Relaxed structures: AgCuIn2Se2S2

Biaxial strain was applied to AgCuIn2Se2S2 in the (100) plane. Positive strain is tensile. Indices refer to the conventional cell of the ordered crystal (P-4). The atoms and the rest of the lattice relaxed, so that the only stress is the imposed one.

AgCuIn2Se2S2 (P-4), relaxed in PBE (GPAW):
{"group": "P-4", "cell": {"a": 5.862, "c": 11.737}, "sites": [["Ag", "1b", 0, 0, 0.5], ["Ag", "1c", 0.5, 0.5, 0], ["Cu", "2g", 0, 0.5, 0.2274], ["In", "1a", 0, 0, 0], ["In", "1d", 0.5, 0.5, 0.5], ["In", "2g", 0, 0.5, 0.7577], ["S", "4h", 0.2359, 0.2555, 0.1254], ["Se", "4h", 0.2317, 0.7308, 0.3611]]}

AgCuIn2Se2S2 (P-4), -1.6% biaxial strain in the (100) plane, relaxed in PBE (GPAW):
{"group": "P2", "cell": {"a": 5.768, "b": 11.549, "c": 5.989, "beta": 90.04}, "sites": [["Ag", "1b", 0, 0.75, 0.5], ["Ag", "1c", 0.5, 0.2488, 0], ["Cu", "1a", 0, 0.0244, 0], ["Cu", "1d", 0.5, 0.4783, 0.5], ["In", "1a", 0, 0.4908, 0], ["In", "1b", 0, 0.2507, 0.5], ["In", "1c", 0.5, 0.7501, 0], ["In", "1d", 0.5, 0.0063, 0.5], ["S", "2e", 0.2362, 0.1246, 0.2465], ["S", "2e", 0.2577, 0.3753, 0.736], ["Se", "2e", 0.2297, 0.8892, 0.7698], ["Se", "2e", 0.2687, 0.6111, 0.2665]]}

AgCuIn2Se2S2 (P-4), -0.8% biaxial strain in the (100) plane, relaxed in PBE (GPAW):
{"group": "P2", "cell": {"a": 5.815, "b": 11.643, "c": 5.926, "beta": 90.02}, "sites": [["Ag", "1b", 0, 0.75, 0.5], ["Ag", "1c", 0.5, 0.2494, 0], ["Cu", "1a", 0, 0.0235, 0], ["Cu", "1d", 0.5, 0.4779, 0.5], ["In", "1a", 0, 0.4916, 0], ["In", "1b", 0, 0.2503, 0.5], ["In", "1c", 0.5, 0.7501, 0], ["In", "1d", 0.5, 0.0071, 0.5], ["S", "2e", 0.2361, 0.1246, 0.2455], ["S", "2e", 0.2566, 0.3754, 0.736], ["Se", "2e", 0.2307, 0.889, 0.7695], ["Se", "2e", 0.269, 0.6111, 0.2674]]}

AgCuIn2Se2S2 (P-4), +0.8% biaxial strain in the (100) plane, relaxed in PBE (GPAW):
{"group": "P2", "cell": {"a": 5.795, "b": 11.831, "c": 5.908, "beta": 90.02}, "sites": [["Ag", "1b", 0, 0.2506, 0.5], ["Ag", "1c", 0.5, 0.75, 0], ["Cu", "1a", 0, 0.0218, 0], ["Cu", "1d", 0.5, 0.4769, 0.5], ["In", "1a", 0, 0.4929, 0], ["In", "1b", 0, 0.7499, 0.5], ["In", "1c", 0.5, 0.2497, 0], ["In", "1d", 0.5, 0.0084, 0.5], ["S", "2e", 0.2435, 0.1245, 0.7642], ["S", "2e", 0.2641, 0.3755, 0.2544], ["Se", "2e", 0.231, 0.8887, 0.2326], ["Se", "2e", 0.2693, 0.6111, 0.7305]]}

AgCuIn2Se2S2 (P-4), +1.6% biaxial strain in the (100) plane, relaxed in PBE (GPAW):
{"group": "P2", "cell": {"a": 5.729, "b": 11.925, "c": 5.955, "beta": 90.04}, "sites": [["Ag", "1b", 0, 0.2512, 0.5], ["Ag", "1c", 0.5, 0.75, 0], ["Cu", "1a", 0, 0.0211, 0], ["Cu", "1d", 0.5, 0.4766, 0.5], ["In", "1a", 0, 0.4934, 0], ["In", "1b", 0, 0.7498, 0.5], ["In", "1c", 0.5, 0.2494, 0], ["In", "1d", 0.5, 0.009, 0.5], ["S", "2e", 0.2425, 0.1245, 0.7642], ["S", "2e", 0.2642, 0.3755, 0.2535], ["Se", "2e", 0.2311, 0.8886, 0.2335], ["Se", "2e", 0.2703, 0.6111, 0.7304]]}

AgCuIn2Se2S2 (P-4), +1.6% biaxial strain in the (100) plane, other dimensions held, relaxed in PBE (GPAW):
{"group": "P2", "cell": {"a": 5.862, "b": 11.925, "c": 5.955, "beta": 90.0}, "sites": [["Ag", "1b", 0, 0.7495, 0.5], ["Ag", "1c", 0.5, 0.25, 0], ["Cu", "1a", 0, 0.9785, 0], ["Cu", "1d", 0.5, 0.5224, 0.5], ["In", "1a", 0, 0.5077, 0], ["In", "1b", 0, 0.2501, 0.5], ["In", "1c", 0.5, 0.7503, 0], ["In", "1d", 0.5, 0.9914, 0.5], ["S", "2e", 0.2446, 0.8755, 0.2351], ["S", "2e", 0.2649, 0.6245, 0.7461], ["Se", "2e", 0.2315, 0.1113, 0.7659], ["Se", "2e", 0.2674, 0.3888, 0.2687]]}
